Crystal record: SrCaTiSnO6 (P4mm)

This crystal was modelled from Ba2TiSnO6 (P4mm; itself made from BaTiO3 by substitution) by making a 1 + 1 superlattice of Ba and Sr (001) planes, then replacing Ba by Ca.

Method
Structure relaxed by PBEsol in the program VASP. Also run on that structure: the hybrid HSE06 (VASP). Relaxed separately: the machine-learned potential SevenNet-l3i5+D3(BJ).

Computing times, on virtual CPUs of a shared server
Method | k-points | One run
PBEsol (VASP) | 6×6×3 | 1.7 min on 1 CPU
revTPSS (VASP) | 6×6×3 | 3 min on 2 CPUs
HSE06 (VASP) | 3×3×2 | 3.6 min on 2 CPUs
SevenNet-l3i5+D3(BJ) | n/a | 1 s on 1 CPU
One run is the wall time to compute the 10-atom cell from scratch, at fixed geometry with those k-points, plus any analysis of its bands, orbitals and charges, which differs between methods.

A machine-learned potential finds that this structure, once disturbed, distorts and gains at least 63 meV per atom. The HSE06 k-mesh misses a band edge, which was reached by a step of 0.29 eV along the PBEsol bands.

Structure
The crystal is tetragonal (P4mm). Its primitive cell in extended XYZ format, in Å:
10
Lattice="3.9585 0 0 0 3.9585 0 0 0 7.9993" pbc="T T T"
O 0 1.979 0.445
O 1.979 0 0.445
O 0 0 2.402
O 0 1.979 4.364
O 1.979 0 4.364
O 0 0 6.228
Ti 0 0 4.259
Sn 0 0 0.243
Sr 1.979 1.979 2.221
Ca 1.979 1.979 5.905

Properties
Property | Method and value
Band gap (eV) | PBEsol gives 1.71, HSE06 gives 3.24
Formation energy (eV/atom) | PBEsol gives −2.742, SevenNet-l3i5+D3(BJ) gives −2.721
Volume per atom (Å³) | PBEsol gives 12.53, SevenNet-l3i5+D3(BJ) gives 12.67
Mean electronic permittivity | PBEsol gives 4.96
Highest TO phonon at Γ (cm⁻¹) | PBEsol gives 777, SevenNet-l3i5+D3(BJ) gives 774

In PBEsol the gap is indirect; the valence edge is mainly O p; the conduction edge is mainly Ti d.

Stability
At 0 K, PBEsol finds it unstable, with imaginary vibration at the zone centre (down to 103i cm⁻¹).